Tetragonal CaYSn2 from first principles

CaYSn2 was derived from MgYSn2 (P4/mmm) by replacing Mg by Ca.

r2SCAN: meta-GGA DFT (our DFT code), gave the structure
HSE06: hybrid DFT (our DFT code), relaxed for itself

Computing times, on virtual CPUs of a shared AMD EPYC server
Method | k-points | One run
r2SCAN (our DFT code) | 8×8×9 | 42 s on 1 CPU
r2SCAN+SOC (our DFT code) | 8×8×9 | 77 s on 1 CPU
r2SCAN-L (VASP) | 8×8×9 | not given
HSE06 (our DFT code) | 7×7×7 | 30 s on 4 CPUs
HSEsol (our DFT code) | 7×7×7 | 27 s on 4 CPUs
One run is the wall time to compute the 4-atom cell from scratch, at fixed geometry with those k-points, plus any analysis of its bands, orbitals and charges, which differs between methods.

The plasma energy is the unscreened one, from the bands' slopes on the Fermi surface, which was sampled on a fine grid of its own, and not on the k-mesh. It is not the plasmon's energy, which is shifted by transitions between bands. Among metals that have been measured, Drude fits to optical data mostly come within 10% of such values for simple and noble metals. They are up to about 40% lower for transition metals and their compounds, and lower still for strongly correlated ones. The mean over directions is a root mean square, and can be far from the value in any one direction: here the values in the basal plane and along c differ by a factor of up to 1.6. The product ρλ of resistivity and mean free path follows from the Fermi surface alone, which was sampled on a fine grid of its own, and not on the k-mesh. It assumes one mean free path λ for all electrons, and gives neither ρ nor λ by itself. The smaller it is, the less resistivity a thin film's or wire's surfaces add. As a guide to real films it is rough: among metals that have been measured, fits to resistivity against thickness match it for some, and are larger for most, at times tenfold. The mean over directions is a harmonic one, and can be far from the value in any one direction: here the values in the basal plane and along c differ by a factor of up to 2.1. HSE06 tends to make a metal's bands too wide and its moments too large, so a GGA is often nearer to measurement.

{"space_group": "P4/mmm (No. 123)", "abc_angstrom": [4.992, 4.992, 4.374], "angles": [90, 90, 90], "sites": [["Ca", "1c", 0.5, 0.5, 0], ["Y", "1a", 0, 0, 0], ["Sn", "2e", 0, 0.5, 0.5]]}

Property | Method and value
Formation energy (eV/atom) | r2SCAN gives −0.678, HSE06 gives −0.643
Volume per atom (Å³) | r2SCAN gives 27.25, HSE06 gives 27.34
Drude plasma energy (mean over directions), in eV | r2SCAN gives 5.62
Resistivity times mean free path, ρλ (mean over directions), in 10⁻¹⁶ Ω m² | r2SCAN gives 13.0

It has no band gap in r2SCAN, and the states at the Fermi level are mainly Sn p and Y d. It has none in HSE06 or HSEsol either.

At 0 K, PBEsol in our DFT code finds an imaginary vibration in a supercell of 864 atoms, which may only come from too few k-points, though HSE06 finds no imaginary vibration at the zone centre.